Relaxed structures from a DFT study of Gd on Si's site in Si2CN4 (Aea2)

They can include metastable forms and reference structures, such as a clean host or a free molecule. Learned potentials proposed many of the starting structures, and made any amorphous part.

A periodic cell (24 C, 96 N and 48 Si atoms), relaxed in r2SCAN:
168
Lattice="0 -13.9259 0 0 0 -14.5487 10.9346 -6.963 -7.2743" pbc="T T T"
N 10.779 -8.158 -21.56
N 10.246 -17.102 -21.075
Si 7.67 -18.07 -19.399
Si 10.404 -16.745 -19.399
Si 8.732 -9.782 -19.4
C 8.201 -6.963 -19.164
N 10.78 -15.121 -19.134
N 8.356 -8.158 -19.133
N 8.045 -5.768 -19.134
N 8.888 -17.102 -18.651
N 7.513 -10.749 -18.65
N 10.247 -10.139 -18.651
Si 8.732 -16.745 -16.975
Si 7.67 -11.107 -16.975
Si 4.936 -9.782 -16.974
Si 10.404 -9.782 -16.975
Si 5.998 -4.144 -16.974
N 8.356 -15.121 -16.706
C 8.2 -13.926 -16.738
N 8.045 -12.731 -16.708
N 5.312 -8.158 -16.707
N 10.779 -8.158 -16.709
C 5.468 -6.963 -16.737
N 5.623 -5.768 -16.705
N 7.513 -17.712 -16.226
N 10.247 -17.102 -16.226
N 6.154 -10.751 -16.226
N 3.421 -10.139 -16.226
N 8.888 -10.139 -16.226
N 4.78 -3.176 -16.226
Si 7.67 -18.07 -14.55
Si 10.404 -16.745 -14.55
Si 8.732 -9.782 -14.55
Si 4.937 -16.745 -14.549
Si 0.53 -11.107 -14.55
Si 5.998 -11.107 -14.549
Si 3.264 -9.782 -14.55
Si 2.203 -4.144 -14.55
N 5.312 -15.121 -14.282
N 10.779 -15.121 -14.286
C 5.468 -13.926 -14.312
N 0.155 -12.731 -14.284
N 5.623 -12.731 -14.28
N 2.889 -8.158 -14.282
N 8.356 -8.158 -14.283
C 2.734 -6.963 -14.313
C 8.201 -6.963 -14.314
N 2.579 -5.768 -14.283
N 8.045 -5.768 -14.284
C 0 0 -14.315
N 6.155 -17.713 -13.801
N 8.889 -17.102 -13.801
N 2.046 -10.749 -13.801
N 7.513 -10.749 -13.801
N 4.779 -10.139 -13.801
N 10.247 -10.14 -13.801
N 0.688 -3.787 -13.801
N 3.421 -3.176 -13.801
Si 8.732 -16.745 -12.125
Si 2.203 -11.107 -12.125
Si 7.67 -11.107 -12.125
Si 4.936 -9.782 -12.125
Si 10.404 -9.782 -12.125
Si 0.531 -4.144 -12.125
Si 5.998 -4.144 -12.125
Si 3.265 -2.819 -12.125
N 2.889 -15.121 -11.858
N 8.356 -15.121 -11.858
C 2.734 -13.926 -11.889
C 8.201 -13.926 -11.89
N 2.579 -12.731 -11.86
N 8.045 -12.731 -11.86
N 5.312 -8.158 -11.86
N 10.78 -8.158 -11.86
C 0.001 -6.963 -11.889
C 5.468 -6.963 -11.89
N 0.156 -5.768 -11.858
N 5.623 -5.768 -11.858
N 7.513 -17.712 -11.376
N 10.247 -17.102 -11.377
N 0.687 -10.75 -11.376
N 6.154 -10.751 -11.376
N 3.421 -10.139 -11.376
N 8.888 -10.139 -11.377
N 2.046 -3.786 -11.376
N 4.78 -3.176 -11.376
Si 7.67 -18.07 -9.7
Si 4.936 -16.745 -9.7
Si 10.404 -16.745 -9.7
Si 0.531 -11.107 -9.7
Si 5.998 -11.107 -9.7
Si 3.265 -9.782 -9.7
Si 8.732 -9.782 -9.701
Si 2.203 -4.144 -9.7
C 5.468 -13.926 -9.462
C 2.734 -6.963 -9.464
C 8.201 -6.963 -9.463
C 0.001 0 -9.464
N 5.312 -15.121 -9.433
N 10.779 -15.121 -9.434
N 0.156 -12.731 -9.433
N 5.623 -12.731 -9.431
N 2.889 -8.158 -9.432
N 8.356 -8.158 -9.432
N 2.579 -5.768 -9.434
N 8.045 -5.768 -9.434
N 6.154 -17.713 -8.951
N 8.888 -17.102 -8.952
N 2.046 -10.749 -8.951
N 7.513 -10.749 -8.952
N 4.78 -10.139 -8.951
N 10.247 -10.139 -8.952
N 0.687 -3.787 -8.952
N 3.421 -3.176 -8.952
Si 8.732 -16.745 -7.276
Si 2.203 -11.107 -7.275
Si 7.67 -11.107 -7.276
Si 4.937 -9.782 -7.275
Si 10.404 -9.782 -7.276
Si 0.53 -4.144 -7.276
Si 5.998 -4.144 -7.275
Si 3.264 -2.819 -7.276
N 2.889 -15.121 -7.008
N 8.356 -15.121 -7.008
C 2.734 -13.926 -7.039
C 8.201 -13.926 -7.04
N 2.579 -12.731 -7.009
N 8.045 -12.731 -7.01
N 5.312 -8.158 -7.008
C 0 -6.963 -7.041
C 5.468 -6.963 -7.038
N 0.155 -5.768 -7.009
N 5.623 -5.768 -7.006
N 7.513 -17.711 -6.527
N 0.688 -10.75 -6.527
N 6.155 -10.75 -6.527
N 3.421 -10.139 -6.527
N 8.889 -10.139 -6.527
N 2.046 -3.786 -6.527
N 4.779 -3.176 -6.527
Si 4.936 -16.745 -4.851
Si 0.531 -11.107 -4.851
Si 5.998 -11.107 -4.85
Si 3.265 -9.782 -4.851
Si 2.203 -4.144 -4.851
N 5.312 -15.121 -4.586
C 5.468 -13.926 -4.615
N 0.156 -12.731 -4.583
N 5.623 -12.731 -4.584
N 2.889 -8.158 -4.583
C 2.734 -6.963 -4.615
N 2.579 -5.768 -4.585
C 0.001 0 -4.615
N 6.154 -17.713 -4.102
N 2.046 -10.749 -4.102
N 4.78 -10.139 -4.102
N 0.687 -3.787 -4.102
N 3.421 -3.176 -4.102
Si 2.203 -11.107 -2.426
Si 0.531 -4.144 -2.426
Si 3.265 -2.819 -2.426
N 2.889 -15.121 -2.158
C 2.734 -13.926 -2.189
N 2.579 -12.731 -2.16
C 0.001 -6.963 -2.19
N 0.156 -5.768 -2.158
N 0.687 -10.75 -1.677
N 2.046 -3.786 -1.677

A periodic cell (24 C, 1 Gd, 96 N and 47 Si atoms, charge +3), relaxed in r2SCAN:
168
Lattice="0 -13.9259 0 0 0 -14.5487 10.9346 -6.963 -7.2743" pbc="T T T"
N 10.767 -8.046 -21.694
C 10.596 -6.928 -21.185
N 10.484 -19.66 -20.995
Si 7.702 -18.073 -19.46
Si 8.727 -9.788 -19.361
Si 10.635 -16.831 -19.275
C 8.17 -6.972 -19.165
N 7.868 -5.806 -19.214
N 8.461 -8.141 -19.08
N 10.933 -15.188 -19.03
N 9.014 -17.175 -18.772
N 7.488 -10.739 -18.633
N 10.235 -10.234 -18.645
Si 8.793 -16.788 -17.047
Si 7.629 -11.155 -16.966
Si 10.406 -9.893 -16.967
Si 4.916 -9.754 -16.96
Si 6.012 -4.121 -17.03
N 8.453 -15.151 -16.873
C 8.186 -13.975 -16.825
C 5.409 -6.934 -16.757
N 5.586 -5.743 -16.809
N 7.918 -12.803 -16.731
N 10.788 -8.278 -16.702
N 5.217 -8.124 -16.646
N 7.542 -17.726 -16.296
N 4.804 -3.132 -16.263
N 10.266 -17.176 -16.22
N 6.122 -10.726 -16.209
N 3.388 -10.182 -16.2
N 8.888 -10.24 -16.223
Si 7.681 -18.098 -14.614
Si 4.968 -16.739 -14.577
Si 8.705 -9.811 -14.571
Si 3.242 -9.652 -14.582
Si 2.192 -4.028 -14.576
Si 10.405 -16.795 -14.544
Si 5.938 -11.118 -14.544
N 2.982 -8.03 -14.375
C 8.216 -6.983 -14.372
C 2.745 -6.846 -14.392
N 2.526 -5.67 -14.362
N 10.838 -15.19 -14.28
N 5.411 -15.146 -14.263
C 5.496 -13.944 -14.314
N 5.583 -12.743 -14.3
N 8.347 -8.181 -14.336
N 8.091 -5.784 -14.34
N 6.142 -17.783 -13.864
N 8.857 -17.093 -13.848
N 7.451 -10.73 -13.798
N 4.649 -10.211 -13.763
N 10.232 -10.17 -13.822
N 0.681 -3.696 -13.813
N 3.446 -3.136 -13.81
N 0.618 -9.799 -13.633
N 1.784 -10.286 -13.547
N 2.652 -12.768 -12.377
Si 8.694 -16.695 -12.197
Si 10.381 -9.764 -12.168
Si 0.541 -4.159 -12.161
Si 5.984 -4.207 -12.195
C 2.799 -13.947 -12.114
Si 7.64 -11.11 -12.139
Si 4.881 -9.825 -12.091
Si 3.287 -2.833 -12.128
Si 2.212 -11.205 -12.013
N 10.675 -8.07 -11.965
N 0.233 -5.833 -12.01
N 2.953 -15.108 -11.853
N 8.142 -15.135 -11.882
C 8.09 -13.929 -11.9
N 8.022 -12.729 -11.853
N 5.157 -8.172 -11.887
C 0.117 -7.023 -11.907
C 5.405 -6.996 -11.879
C 10.796 -6.891 -11.789
N 5.658 -5.815 -11.793
N 10.878 -19.622 -11.476
N 7.519 -17.776 -11.474
N 10.218 -16.945 -11.427
N 6.144 -10.734 -11.354
N 8.883 -10.158 -11.394
N 2.057 -3.801 -11.396
N 4.814 -3.213 -11.383
N 3.417 -10.255 -11.276
N 0.742 -10.953 -11.212
Si 7.694 -18.143 -9.855
Si 4.924 -16.708 -9.726
Si 10.381 -16.555 -9.742
Si 5.983 -11.1 -9.68
Si 8.707 -9.859 -9.724
Si 2.216 -4.232 -9.73
Si 3.225 -9.866 -9.601
N 8.2 -8.21 -9.552
C 5.395 -13.904 -9.467
Si 0.546 -11.27 -9.55
C 2.677 -7.064 -9.481
C 8.078 -7.033 -9.548
N 2.573 -5.867 -9.547
N 5.176 -15.089 -9.443
N 10.463 -14.921 -9.403
C 10.819 -13.766 -9.433
N 5.61 -12.724 -9.423
N 2.777 -8.261 -9.37
N 8.123 -5.804 -9.426
C 0.003 -0.127 -9.35
N 0.157 -12.863 -9.21
N 8.908 -17.216 -9.027
N 10.224 -10.044 -8.955
N 0.709 -3.884 -8.956
N 3.477 -3.309 -8.961
N 6.347 -17.471 -8.862
N 7.507 -10.778 -8.928
N 4.777 -10.149 -8.908
N 2.071 -10.899 -8.843
Gd 10.528 -19.477 -8.748
Si 7.813 -16.659 -7.833
N 7.846 -15.077 -7.449
N 5.484 -5.847 -7.413
Si 10.377 -9.699 -7.263
Si 5.891 -4.26 -7.264
Si 0.514 -4.216 -7.274
Si 3.228 -2.888 -7.302
C 7.94 -13.883 -7.239
Si 2.193 -11.212 -7.16
Si 7.657 -11.075 -7.238
Si 4.9 -9.833 -7.23
C 5.374 -7.031 -7.171
N 2.845 -15.191 -7.119
C 2.714 -14.001 -6.984
N 8.06 -12.722 -6.976
C 0.008 -7.026 -7.025
N 0.115 -5.825 -6.979
N 5.273 -8.198 -6.933
N 2.583 -12.815 -6.792
N 7.441 -17.759 -6.59
N 0.636 -10.86 -6.478
N 6.137 -10.774 -6.497
N 3.393 -10.173 -6.485
N 8.871 -10.101 -6.51
N 2.031 -3.847 -6.53
N 4.739 -3.245 -6.538
Si 4.946 -16.718 -4.886
Si 0.477 -11.079 -4.781
Si 5.967 -11.091 -4.811
Si 3.234 -9.774 -4.825
Si 2.203 -4.138 -4.842
N 5.274 -15.079 -4.742
C 5.422 -13.888 -4.646
N 2.789 -8.163 -4.555
C 2.665 -6.961 -4.562
N 5.561 -12.698 -4.504
N 2.534 -5.762 -4.506
N 6.208 -17.627 -4.143
N 2.056 -10.815 -4.107
N 4.759 -10.091 -4.083
N 0.698 -3.682 -4.105
N 3.435 -3.148 -4.121
Si 3.307 -2.744 -2.46
Si 2.112 -11.049 -2.403
Si 0.54 -4.019 -2.43
N 3.01 -14.976 -2.246
C 2.574 -13.872 -2.13
N 0.209 -5.646 -2.122
N 2.051 -12.76 -1.956
N 0.611 -10.602 -1.809
N 2.038 -3.61 -1.686

A periodic cell (24 C, 1 Gd, 96 N and 47 Si atoms, charge +2, atomic moments summing to 0.7 μB), relaxed in r2SCAN:
168
Lattice="0 -13.9259 0 0 0 -14.5487 10.9346 -6.963 -7.2743" pbc="T T T"
N 10.801 -8.102 -21.671
C 10.588 -7.019 -21.107
N 10.434 -19.774 -20.835
Si 7.698 -18.07 -19.453
Si 8.725 -9.789 -19.358
Si 10.651 -16.825 -19.321
C 8.141 -6.973 -19.165
N 7.811 -5.813 -19.204
N 8.452 -8.139 -19.092
N 10.88 -15.189 -18.896
N 9.011 -17.182 -18.778
N 7.479 -10.732 -18.625
N 10.235 -10.231 -18.646
Si 8.793 -16.784 -17.065
Si 7.612 -11.149 -16.956
Si 10.398 -9.891 -16.968
Si 5.998 -4.105 -17.029
N 8.434 -15.148 -16.864
Si 4.881 -9.745 -16.94
C 8.167 -13.972 -16.82
C 5.38 -6.917 -16.758
N 5.564 -5.726 -16.811
N 7.889 -12.8 -16.728
N 10.778 -8.276 -16.698
N 5.185 -8.106 -16.652
C 10.928 -7.086 -16.623
N 7.529 -17.713 -16.301
N 4.792 -3.11 -16.257
N 10.252 -17.183 -16.22
N 6.108 -10.709 -16.203
N 3.372 -10.208 -16.194
N 8.879 -10.242 -16.216
Si 7.669 -18.086 -14.622
Si 10.393 -16.793 -14.553
Si 4.949 -16.733 -14.565
Si 8.694 -9.804 -14.568
Si 2.195 -4.065 -14.57
Si 5.907 -11.096 -14.539
Si 3.118 -9.728 -14.547
N 2.896 -8.073 -14.439
C 8.212 -6.971 -14.377
C 2.727 -6.882 -14.426
N 2.587 -5.687 -14.376
N 10.832 -15.183 -14.296
C 10.931 -13.982 -14.3
C 5.487 -13.934 -14.305
N 5.603 -12.737 -14.299
N 8.351 -8.168 -14.345
N 8.08 -5.773 -14.343
N 5.38 -15.135 -14.249
N 6.133 -17.778 -13.861
N 8.842 -17.08 -13.854
N 7.43 -10.706 -13.793
N 4.602 -10.225 -13.762
N 10.22 -10.16 -13.814
N 0.673 -3.754 -13.811
N 3.43 -3.138 -13.805
N 0.461 -9.906 -13.668
N 1.759 -10.412 -13.606
N 2.655 -12.791 -12.281
Si 8.676 -16.682 -12.204
Si 10.375 -9.748 -12.16
Si 0.529 -4.202 -12.151
Si 5.981 -4.217 -12.192
Si 2.179 -11.189 -12.075
Si 7.627 -11.092 -12.138
Si 4.844 -9.838 -12.095
Si 3.267 -2.845 -12.121
C 2.789 -13.968 -12.045
N 0.189 -5.846 -11.967
N 8.102 -15.126 -11.896
C 8.069 -13.917 -11.915
N 8.02 -12.714 -11.864
N 5.139 -8.179 -11.906
N 10.67 -8.061 -11.95
C 5.407 -7.009 -11.888
N 2.933 -15.141 -11.796
C 0.076 -7.039 -11.824
C 10.774 -6.877 -11.775
N 5.687 -5.833 -11.789
N 10.842 -19.607 -11.483
N 7.518 -17.774 -11.471
N 10.203 -16.915 -11.44
N 6.132 -10.727 -11.353
N 8.873 -10.144 -11.389
N 2.048 -3.83 -11.393
N 4.801 -3.238 -11.381
N 3.403 -10.278 -11.273
N 0.739 -10.945 -11.211
Si 7.705 -18.145 -9.854
Si 10.365 -16.527 -9.756
Si 4.915 -16.721 -9.729
Si 5.972 -11.105 -9.684
Si 8.702 -9.853 -9.717
Si 2.202 -4.25 -9.727
Si 0.54 -11.265 -9.566
Si 3.211 -9.89 -9.614
N 5.17 -15.098 -9.461
C 5.399 -13.916 -9.478
N 8.208 -8.199 -9.534
C 2.672 -7.08 -9.464
C 8.118 -7.02 -9.525
N 2.554 -5.882 -9.514
N 10.375 -14.889 -9.429
C 10.791 -13.753 -9.445
N 5.641 -12.741 -9.419
N 2.793 -8.275 -9.359
N 8.171 -5.791 -9.395
N 0.147 -12.861 -9.208
N 8.908 -17.21 -9.016
N 10.213 -10.065 -8.951
N 0.699 -3.883 -8.95
N 3.47 -3.326 -8.961
N 6.345 -17.48 -8.861
N 7.493 -10.766 -8.928
N 4.763 -10.168 -8.903
N 2.056 -10.901 -8.833
Gd 10.518 -19.332 -8.533
Si 7.81 -16.661 -7.823
N 7.803 -15.08 -7.433
N 5.468 -5.849 -7.426
Si 10.382 -9.742 -7.256
Si 5.884 -4.263 -7.263
Si 0.5 -4.208 -7.268
Si 3.222 -2.892 -7.306
C 7.911 -13.886 -7.237
Si 2.173 -11.21 -7.156
Si 7.644 -11.072 -7.238
Si 4.886 -9.84 -7.232
C 5.358 -7.033 -7.181
N 2.851 -15.188 -7.139
C 2.703 -14.001 -6.989
N 8.036 -12.723 -6.986
N 0.099 -5.817 -6.964
N 5.256 -8.2 -6.943
N 2.554 -12.82 -6.785
N 7.439 -17.778 -6.592
N 0.618 -10.853 -6.473
N 6.129 -10.764 -6.489
N 3.383 -10.176 -6.483
N 8.865 -10.114 -6.506
N 2.02 -3.839 -6.525
N 4.733 -3.246 -6.537
Si 4.933 -16.711 -4.885
N 5.246 -15.066 -4.755
Si 0.454 -11.073 -4.774
Si 5.956 -11.077 -4.801
Si 3.22 -9.777 -4.822
Si 2.192 -4.132 -4.838
C 5.404 -13.877 -4.648
N 2.758 -8.165 -4.562
C 2.651 -6.961 -4.569
N 5.55 -12.689 -4.5
N 2.533 -5.758 -4.516
N 6.198 -17.612 -4.143
N 2.046 -10.831 -4.123
N 4.745 -10.079 -4.075
N 0.687 -3.678 -4.102
N 3.423 -3.141 -4.117
Si 3.291 -2.729 -2.453
Si 2.099 -11.048 -2.415
Si 0.54 -4.02 -2.427
N 2.97 -14.963 -2.244
C 2.513 -13.866 -2.114
N 0.236 -5.652 -2.125
N 1.985 -12.758 -1.935
N 0.614 -10.546 -1.852
N 2.032 -3.606 -1.677

A periodic cell (24 C, 1 Gd, 96 N and 47 Si atoms, charge -1), relaxed in r2SCAN:
168
Lattice="0 -13.9259 0 0 0 -14.5487 10.9346 -6.963 -7.2743" pbc="T T T"
N 10.893 -8.22 -21.714
N 10.155 -17.097 -21.017
C 10.865 -7.402 -20.771
N 10.869 -20.398 -20.008
Si 7.647 -18.093 -19.397
Si 10.381 -16.771 -19.394
Si 8.728 -9.799 -19.411
C 8.108 -7.003 -19.159
C 10.898 -13.947 -19.086
N 8.287 -8.197 -19.123
N 7.889 -5.82 -19.143
N 10.704 -15.133 -19.045
N 7.532 -10.8 -18.661
N 10.253 -10.134 -18.671
N 8.877 -17.176 -18.612
Si 8.72 -16.786 -16.96
Si 7.678 -11.138 -16.98
Si 4.927 -9.808 -16.968
Si 10.399 -9.766 -16.994
Si 5.981 -4.164 -16.974
N 8.329 -15.158 -16.695
C 8.188 -13.962 -16.727
N 8.04 -12.764 -16.697
N 5.268 -8.175 -16.69
N 10.737 -8.14 -16.72
C 5.431 -6.981 -16.73
N 5.587 -5.785 -16.71
N 7.493 -17.746 -16.215
N 10.244 -17.12 -16.219
N 6.166 -10.765 -16.234
N 3.426 -10.219 -16.231
N 8.893 -10.159 -16.239
N 4.767 -3.191 -16.224
Si 10.396 -16.754 -14.551
Si 6.008 -11.108 -14.553
Si 8.736 -9.793 -14.565
Si 2.201 -4.228 -14.551
Si 7.648 -18.086 -14.542
Si 4.909 -16.754 -14.549
Gd 0.348 -11.907 -14.504
Si 3.244 -9.9 -14.53
N 5.251 -15.119 -14.284
N 10.748 -15.118 -14.298
C 5.434 -13.927 -14.314
C 10.914 -13.925 -14.333
N 5.614 -12.734 -14.288
N 2.8 -8.262 -14.298
N 8.342 -8.173 -14.297
C 2.702 -7.062 -14.332
C 8.177 -6.979 -14.308
N 2.606 -5.853 -14.309
N 8.009 -5.786 -14.256
N 6.139 -17.703 -13.793
N 8.872 -17.114 -13.815
N 7.535 -10.775 -13.813
N 4.83 -10.096 -13.82
N 10.253 -10.133 -13.812
N 0.675 -3.893 -13.81
N 3.4 -3.219 -13.804
N 2.203 -10.963 -13.743
Si 8.721 -16.741 -12.142
Si 2.263 -11.126 -12.073
Si 7.677 -11.106 -12.131
Si 4.949 -9.756 -12.139
Si 10.413 -9.781 -12.135
Si 0.524 -4.183 -12.122
Si 5.983 -4.123 -12.115
Si 3.241 -2.803 -12.138
N 2.85 -15.103 -11.912
N 8.308 -15.122 -11.892
C 8.176 -13.925 -11.897
N 10.791 -8.159 -11.864
N 5.341 -8.133 -11.866
C 10.922 -6.959 -11.903
C 5.471 -6.937 -11.878
C 2.772 -13.903 -11.77
N 8.038 -12.729 -11.842
N 0.15 -5.789 -11.775
N 5.603 -5.739 -11.823
N 2.704 -12.713 -11.576
N 7.506 -17.709 -11.375
N 10.239 -17.062 -11.419
N 0.718 -10.73 -11.369
N 6.167 -10.728 -11.386
N 3.45 -10.087 -11.358
N 8.897 -10.137 -11.391
N 2.039 -3.786 -11.382
N 4.766 -3.141 -11.382
Si 7.662 -18.064 -9.696
Si 10.405 -16.772 -9.715
Si 4.926 -16.721 -9.705
Si 0.548 -11.1 -9.705
Si 6.005 -11.088 -9.712
Si 3.283 -9.751 -9.69
Si 8.744 -9.79 -9.713
Si 2.2 -4.127 -9.706
C 0.004 -13.912 -9.467
C 5.466 -13.905 -9.466
C 10.912 -13.949 -9.471
N 8.363 -8.159 -9.469
C 8.2 -6.966 -9.473
N 5.292 -15.097 -9.429
N 10.73 -15.135 -9.428
N 0.204 -12.727 -9.397
N 5.641 -12.714 -9.44
N 2.922 -8.127 -9.394
C 2.752 -6.935 -9.436
N 8.055 -5.767 -9.406
N 2.586 -5.741 -9.409
N 6.137 -17.704 -8.96
N 7.517 -10.736 -8.96
N 10.245 -10.179 -8.972
N 4.8 -10.119 -8.95
N 0.686 -3.765 -8.962
N 3.41 -3.15 -8.957
N 8.886 -17.128 -8.941
N 2.058 -10.716 -8.947
Si 8.719 -16.74 -7.256
Si 2.208 -11.09 -7.278
Si 7.679 -11.106 -7.286
Si 4.954 -9.773 -7.277
Si 10.428 -9.832 -7.297
Si 0.527 -4.143 -7.292
Si 5.975 -4.132 -7.281
Si 3.249 -2.804 -7.278
N 8.227 -15.126 -7.085
C 8.145 -13.927 -7.08
N 2.856 -15.114 -6.999
C 2.72 -13.915 -7.041
N 2.583 -12.719 -7.021
N 8.047 -12.726 -7.021
N 5.325 -8.15 -6.996
C 5.449 -6.952 -7.046
N 0.143 -5.767 -7.035
N 5.57 -5.754 -7.038
N 7.48 -17.724 -6.524
N 0.693 -10.737 -6.526
N 6.168 -10.743 -6.53
N 3.439 -10.131 -6.541
N 8.899 -10.149 -6.537
N 2.043 -3.796 -6.538
N 4.762 -3.16 -6.529
Si 6.009 -11.115 -4.857
Si 3.287 -9.806 -4.862
Si 2.198 -4.168 -4.864
Si 4.921 -16.748 -4.848
Si 0.532 -11.098 -4.845
N 5.271 -15.12 -4.575
C 5.437 -13.927 -4.619
N 0.112 -12.724 -4.609
N 5.593 -12.732 -4.601
N 2.863 -8.191 -4.576
C 2.715 -6.995 -4.622
N 2.561 -5.799 -4.61
N 2.108 -10.841 -4.167
N 6.136 -17.706 -4.094
N 4.806 -10.132 -4.108
N 0.688 -3.801 -4.115
N 3.41 -3.204 -4.103
Si 2.177 -11.136 -2.462
Si 0.527 -4.177 -2.441
Si 3.25 -2.855 -2.425
N 2.885 -15.146 -2.192
N 0.149 -5.792 -2.183
C 2.662 -13.966 -2.138
N 2.409 -12.787 -2.006
N 0.66 -10.813 -1.875
N 2.042 -3.831 -1.679

A periodic cell (12 C, 1 Gd, 48 N and 23 Si atoms, charge -1), relaxed in r2SCAN:
84
Lattice="10.9346 0 0 5.4673 -6.963 -7.2743 5.4673 6.963 -7.2743" pbc="T T T"
C 16.415 0.045 -14.332
N 13.778 -1.18 -11.963
N 19.317 -1.207 -11.878
C 19.149 -0.009 -11.854
C 13.685 0.014 -11.819
N 18.95 1.178 -11.746
N 13.565 1.201 -11.621
Si 7.714 -4.089 -9.756
Si 15.904 -2.723 -9.755
Si 13.217 -4.163 -9.718
Si 10.486 -2.809 -9.721
Si 11.527 2.841 -9.719
Si 17.037 2.832 -9.721
Si 14.297 4.138 -9.676
Si 8.803 4.192 -9.697
N 10.761 -1.158 -9.469
N 15.911 -1.049 -9.487
C 10.947 0.033 -9.469
C 16.361 0.068 -9.492
N 11.114 1.228 -9.407
N 16.79 1.192 -9.434
N 17.201 -3.551 -9.16
N 11.727 -3.735 -8.959
N 9.01 -3.266 -8.968
N 13.049 3.177 -8.964
N 10.33 3.846 -8.964
N 14.472 -3.292 -8.935
N 7.592 3.231 -8.944
N 15.797 3.724 -8.944
Gd 5.851 -4.746 -7.379
Si 11.542 -4.099 -7.279
Si 8.79 -2.917 -7.272
Si 14.241 -2.791 -7.276
Si 7.775 2.743 -7.301
Si 13.202 2.818 -7.285
Si 16.004 4.041 -7.266
Si 10.468 4.175 -7.283
N 13.597 -1.212 -7.246
N 11.087 -5.721 -7.064
N 8.299 -1.286 -7.079
C 8.279 -0.081 -7.134
C 13.587 -0.011 -7.149
N 8.262 1.131 -7.14
N 13.551 1.19 -7.005
N 10.785 5.812 -6.996
N 15.157 -6.295 -6.903
N 5.598 5.606 -6.925
C 15.793 6.611 -6.925
N 8.95 3.767 -6.56
N 14.451 3.763 -6.56
N 7.755 -3.977 -6.481
N 13.054 -3.81 -6.52
N 10.369 -3.076 -6.546
N 15.704 -2.991 -6.487
N 6.243 2.993 -6.541
N 11.696 3.22 -6.54
Si 4.988 -2.776 -4.854
Si 10.48 -2.764 -4.858
Si 11.532 2.879 -4.856
Si 14.301 4.145 -4.893
Si 8.779 4.176 -4.902
Si 7.781 -4.141 -4.824
Si 13.211 -4.147 -4.843
Si 6.087 2.787 -4.842
N 10.84 -1.13 -4.567
C 10.954 0.071 -4.607
N 11.053 1.274 -4.578
C 5.53 0.007 -4.464
N 5.393 -1.186 -4.399
N 5.656 1.208 -4.44
N 13.123 3.1 -4.189
N 10.313 3.909 -4.175
N 6.215 -3.789 -4.13
N 11.695 -3.74 -4.111
N 3.484 -3.175 -4.073
N 8.977 -3.132 -4.081
N 7.609 3.173 -4.12
N 4.888 3.82 -4.136
N 7.999 1.141 -2.273
N 2.984 -1.105 -2.213
C 8.252 -0.031 -2.187
N 8.498 -1.206 -2.059
C 2.642 0.044 -2.122
N 2.252 1.196 -1.967
